Relaxed structures: Ge2VSbTe5

Biaxial strain was applied to Ge2VSbTe5 in the (0001) plane. Positive strain is tensile. Indices refer to the conventional cell of the ordered crystal (P3m1). The atoms and the rest of the lattice relaxed, so that the only stress is the imposed one.

Ge2VSbTe5 (P3m1), -0.75% biaxial strain in the (0001) plane, spin-polarized, relaxed in rev-vdW-DF2 (VASP):
{"group": "P3m1", "cell": {"a": 4.129, "c": 16.778}, "sites": [["Ge", "1b", "1/3", "2/3", 0.8972], ["Ge", "1c", "2/3", "1/3", 0.1098], ["Sb", "1a", 0, 0, 0.6676], ["Te", "1a", 0, 0, 0.0129], ["Te", "1b", "1/3", "2/3", 0.2265], ["Te", "1b", "1/3", "2/3", 0.563], ["Te", "1c", "2/3", "1/3", 0.4021], ["Te", "1c", "2/3", "1/3", 0.8013], ["V", "1a", 0, 0, 0.3195]]}

Ge2VSbTe5 (P3m1), -1.5% biaxial strain in the (0001) plane, spin-polarized, relaxed in rev-vdW-DF2 (VASP):
{"group": "P3m1", "cell": {"a": 4.098, "c": 16.895}, "sites": [["Ge", "1b", "1/3", "2/3", 0.8971], ["Ge", "1c", "2/3", "1/3", 0.1099], ["Sb", "1a", 0, 0, 0.6671], ["Te", "1a", 0, 0, 0.0131], ["Te", "1b", "1/3", "2/3", 0.2266], ["Te", "1b", "1/3", "2/3", 0.5625], ["Te", "1c", "2/3", "1/3", 0.4028], ["Te", "1c", "2/3", "1/3", 0.8014], ["V", "1a", 0, 0, 0.3195]]}

Ge2VSbTe5 (P3m1), -2.25% biaxial strain in the (0001) plane, spin-polarized, relaxed in rev-vdW-DF2 (VASP):
{"group": "P3m1", "cell": {"a": 4.066, "c": 17.019}, "sites": [["Ge", "1b", "1/3", "2/3", 0.897], ["Ge", "1c", "2/3", "1/3", 0.1098], ["Sb", "1a", 0, 0, 0.6667], ["Te", "1a", 0, 0, 0.0134], ["Te", "1b", "1/3", "2/3", 0.2269], ["Te", "1b", "1/3", "2/3", 0.5619], ["Te", "1c", "2/3", "1/3", 0.4033], ["Te", "1c", "2/3", "1/3", 0.8015], ["V", "1a", 0, 0, 0.3195]]}

Ge2VSbTe5 (P3m1), -2.25% biaxial strain in the (0001) plane, other dimensions held, spin-polarized, relaxed in rev-vdW-DF2 (VASP):
{"group": "P3m1", "cell": {"a": 4.066, "c": 16.667}, "sites": [["Ge", "1b", "1/3", "2/3", 0.8975], ["Ge", "1c", "2/3", "1/3", 0.1105], ["Sb", "1a", 0, 0, 0.6668], ["Te", "1a", 0, 0, 0.0128], ["Te", "1b", "1/3", "2/3", 0.2265], ["Te", "1b", "1/3", "2/3", 0.5606], ["Te", "1c", "2/3", "1/3", 0.4044], ["Te", "1c", "2/3", "1/3", 0.8008], ["V", "1a", 0, 0, 0.32]]}
